Relaxed structures: HfCoNiSi2

Biaxial strain was applied to HfCoNiSi2 in the (001) plane. Positive strain is tensile. The atoms and the rest of the lattice relaxed, so that the only stress is the imposed one.

HfCoNiSi2 (I-4m2), relaxed in PBEsol (GPAW):
{"group": "I-4m2", "cell": {"a": 3.691, "c": 9.673}, "sites": [["Co", "2d", 0, 0.5, 0.75], ["Hf", "2a", 0, 0, 0], ["Ni", "2c", 0, 0.5, 0.25], ["Si", "4e", 0, 0, 0.3812]]}

HfCoNiSi2 (I-4m2), -2.4% biaxial strain in the (001) plane, relaxed in PBEsol (GPAW):
{"group": "I-4m2", "cell": {"a": 3.602, "c": 9.904}, "sites": [["Co", "2d", 0, 0.5, 0.75], ["Hf", "2a", 0, 0, 0], ["Ni", "2c", 0, 0.5, 0.25], ["Si", "4e", 0, 0, 0.3836]]}

HfCoNiSi2 (I-4m2), -1.2% biaxial strain in the (001) plane, relaxed in PBEsol (GPAW):
{"group": "I-4m2", "cell": {"a": 3.646, "c": 9.789}, "sites": [["Co", "2d", 0, 0.5, 0.75], ["Hf", "2a", 0, 0, 0], ["Ni", "2c", 0, 0.5, 0.25], ["Si", "4e", 0, 0, 0.3825]]}

HfCoNiSi2 (I-4m2), +1.2% biaxial strain in the (001) plane, relaxed in PBEsol (GPAW):
{"group": "I-4m2", "cell": {"a": 3.735, "c": 9.558}, "sites": [["Co", "2d", 0, 0.5, 0.75], ["Hf", "2a", 0, 0, 0], ["Ni", "2c", 0, 0.5, 0.25], ["Si", "4e", 0, 0, 0.3799]]}

HfCoNiSi2 (I-4m2), +2.4% biaxial strain in the (001) plane, relaxed in PBEsol (GPAW):
{"group": "I-4m2", "cell": {"a": 3.779, "c": 9.438}, "sites": [["Co", "2d", 0, 0.5, 0.75], ["Hf", "2a", 0, 0, 0], ["Ni", "2c", 0, 0.5, 0.25], ["Si", "4e", 0, 0, 0.3783]]}

HfCoNiSi2 (I-4m2), +2.4% biaxial strain in the (001) plane, other dimensions held, relaxed in PBEsol (GPAW):
{"group": "I-4m2", "cell": {"a": 3.779, "c": 9.673}, "sites": [["Co", "2d", 0, 0.5, 0.75], ["Hf", "2a", 0, 0, 0], ["Ni", "2c", 0, 0.5, 0.25], ["Si", "4e", 0, 0, 0.3794]]}
